Relaxed structures: In7AlN8

The amount of Hg in In7AlN8 was varied, by putting it in place of one In atom (site 3 of 4) in cells of 32 and 16 atoms. In each cell the atoms and the lattice relaxed.

Hg substituting for In (site 3 of 4) in In7AlN8 (P-42m), 7.14% Hg, spin-polarized, relaxed in r2SCAN (VASP):
{"group": "I-4m2", "cell": {"a": 6.947, "c": 19.865}, "sites": [["Al", "4e", 0, 0, 0.2514], ["Hg", "2b", 0, 0, 0.5], ["In", "2a", 0, 0, 0], ["In", "2c", 0, 0.5, 0.25], ["In", "2d", 0, 0.5, 0.75], ["In", "4f", 0, 0.5, 0.5013], ["In", "16j", 0.2482, 0.2484, 0.1308], ["N", "8i", 0, 0.2256, 0.1966], ["N", "8i", 0, 0.229, 0.6945], ["N", "8i", 0, 0.2507, 0.9348], ["N", "8i", 0, 0.2654, 0.4311]]}

Hg substituting for In (site 3 of 4) in In7AlN8 (P-42m), 7.14% Hg, spin-polarized, relaxed in PBE (VASP):
{"group": "I-4m2", "cell": {"a": 7.012, "c": 20.056}, "sites": [["Al", "4e", 0, 0, 0.2513], ["Hg", "2b", 0, 0, 0.5], ["In", "2a", 0, 0, 0], ["In", "2c", 0, 0.5, 0.25], ["In", "2d", 0, 0.5, 0.75], ["In", "4f", 0, 0.5, 0.5013], ["In", "16j", 0.2482, 0.2485, 0.1308], ["N", "8i", 0, 0.2256, 0.1966], ["N", "8i", 0, 0.2288, 0.6945], ["N", "8i", 0, 0.2508, 0.9349], ["N", "8i", 0, 0.2649, 0.4313]]}

Hg substituting for In (site 3 of 4) in In7AlN8 (P-42m), 14.3% Hg, relaxed in r2SCAN (VASP):
{"group": "P-42m", "cell": {"a": 4.908, "c": 10.021}, "sites": [["Al", "1a", 0, 0, 0], ["Hg", "1c", 0, 0, 0.5], ["In", "1b", 0.5, 0.5, 0.5], ["In", "1d", 0.5, 0.5, 0], ["In", "4m", 0, 0.5, 0.237], ["N", "4n", 0.227, 0.227, 0.108], ["N", "4n", 0.2643, 0.2643, 0.6382]]}

Hg substituting for In (site 3 of 4) in In7AlN8 (P-42m), 14.3% Hg, relaxed in PBE (VASP):
{"group": "P-42m", "cell": {"a": 4.954, "c": 10.119}, "sites": [["Al", "1a", 0, 0, 0], ["Hg", "1c", 0, 0, 0.5], ["In", "1b", 0.5, 0.5, 0.5], ["In", "1d", 0.5, 0.5, 0], ["In", "4m", 0, 0.5, 0.237], ["N", "4n", 0.2269, 0.2269, 0.108], ["N", "4n", 0.2639, 0.2639, 0.6381]]}
